Relaxed structures: Ag2In3Bi

Films of Ag2In3Bi with (110) faces were cut to different thicknesses. Each has the bulk's composition, and bare surfaces. Indices refer to the conventional cell of the ordered crystal (Fmm2). On the tetragonal axes of the simpler crystal in which In and Bi aren't told apart, (110) is of the type {112}. The in-plane lattice was held at the bulk's, and all atoms relaxed.

The (110) surface of Ag2In3Bi (Fmm2), 4.9 Å film, relaxed in r2SCAN:
12
Lattice="9.8971 0 0 0 5.7573 0 0 0 17.0139" pbc="T T F"
In 0.214 2.848 6.839
Bi 6.276 1.55 7.046
In 3.135 1.552 7.119
Ag 7.563 4.157 7.272
Ag 2.537 4.356 7.55
In 0.069 0.091 7.999
In 5.018 4.336 9.015
Ag 7.485 0.071 9.464
Ag 2.614 0.269 9.742
In 8.083 2.874 9.895
Bi 1.327 2.877 9.967
In 5.163 1.579 10.175

The (110) surface of Ag2In3Bi (Fmm2), 4.9 Å film, relaxed in PBEsol:
12
Lattice="9.8349 0 0 0 5.7027 0 0 0 17.0139" pbc="T T F"
In 0.126 2.765 6.867
In 3.146 1.494 7.118
Bi 6.36 1.566 7.084
Ag 7.514 4.235 7.312
Ag 2.465 4.27 7.454
In 0.058 0.066 8.158
In 4.976 4.319 8.856
Ag 7.383 0.115 9.56
Ag 2.596 0.149 9.702
Bi 1.442 2.818 9.93
In 8.064 2.891 9.895
In 5.044 1.619 10.147

The (110) surface of Ag2In3Bi (Fmm2), 7.4 Å film, relaxed in r2SCAN:
18
Lattice="9.8971 0 0 0 5.7573 0 0 0 19.4836" pbc="T T F"
In 0.15 3.023 6.691
In 3.066 1.591 7.051
Ag 2.571 4.484 7.282
Ag 7.565 4.306 7.388
Bi 6.173 1.574 7.616
In 0.04 0.224 7.7
In 5.001 4.415 8.828
Ag 2.422 0.072 9.742
Ag 7.848 0.072 9.742
Bi 1.52 2.951 9.742
In 8.357 2.951 9.742
In 5.001 1.486 10.655
In 0.04 5.678 11.783
Bi 6.173 4.328 11.867
Ag 7.565 1.596 12.095
Ag 2.571 1.418 12.202
In 3.066 4.311 12.432
In 0.15 2.879 12.792

The (110) surface of Ag2In3Bi (Fmm2), 7.4 Å film, relaxed in PBEsol:
18
Lattice="9.8349 0 0 0 5.7027 0 0 0 19.4836" pbc="T T F"
In 0.109 2.95 6.747
In 3.093 1.556 7.113
Ag 2.527 4.417 7.286
Ag 7.498 4.28 7.382
Bi 6.214 1.535 7.55
In 0.039 0.192 7.893
In 4.962 4.345 8.822
Ag 2.505 0.072 9.742
Ag 7.63 0.072 9.742
Bi 1.529 2.923 9.742
In 8.295 2.923 9.742
In 4.962 1.501 10.662
In 0.039 5.654 11.591
Bi 6.214 4.311 11.933
Ag 7.498 1.565 12.102
Ag 2.527 1.428 12.198
In 3.093 4.29 12.371
In 0.109 2.896 12.737

The (110) surface of Ag2In3Bi (Fmm2), 9.9 Å film, relaxed in r2SCAN:
24
Lattice="9.8971 0 0 0 5.7573 0 0 0 21.9532" pbc="T T F"
In 0.389 2.799 6.869
Bi 6.411 1.373 6.985
Ag 7.747 4.083 7.188
In 3.317 1.507 7.367
Ag 2.554 4.405 7.682
In 0.043 0.052 7.818
In 5.154 4.088 8.42
Ag 7.404 0.044 9.421
In 8.223 2.728 9.65
Ag 2.197 0.387 9.897
Bi 1.26 3.255 10.326
In 4.786 1.448 10.351
In 9.734 0.172 11.603
Bi 6.209 4.123 11.627
Ag 7.146 1.233 12.056
In 3.275 4.649 12.304
Ag 2.455 1.576 12.532
In 0.205 3.289 13.533
In 4.991 1.568 14.135
Ag 7.503 2.972 14.271
In 8.265 0.113 14.587
Ag 2.799 3.294 14.765
Bi 1.463 0.247 14.968
In 5.338 4.579 15.084

The (110) surface of Ag2In3Bi (Fmm2), 9.9 Å film, relaxed in PBEsol:
24
Lattice="9.8349 0 0 0 5.7027 0 0 0 21.9532" pbc="T T F"
In 0.183 2.861 6.86
Bi 6.415 1.424 7.167
In 3.248 1.545 7.341
Ag 7.553 4.228 7.287
Ag 2.482 4.363 7.515
In 0.051 0.14 7.907
In 4.999 4.265 8.645
Ag 7.451 0.115 9.587
In 8.183 2.853 9.707
Ag 2.379 0.209 9.849
Bi 1.366 3.055 10.11
In 4.864 1.562 10.39
In 9.782 0.042 11.564
Bi 6.284 4.252 11.843
Ag 7.296 1.396 12.104
In 3.265 4.454 12.247
Ag 2.534 1.489 12.366
In 0.081 3.043 13.308
In 4.968 1.464 14.046
Ag 7.399 2.944 14.438
In 8.166 0.059 14.613
Ag 2.636 3.079 14.666
Bi 1.498 0.18 14.787
In 5.101 4.446 15.094
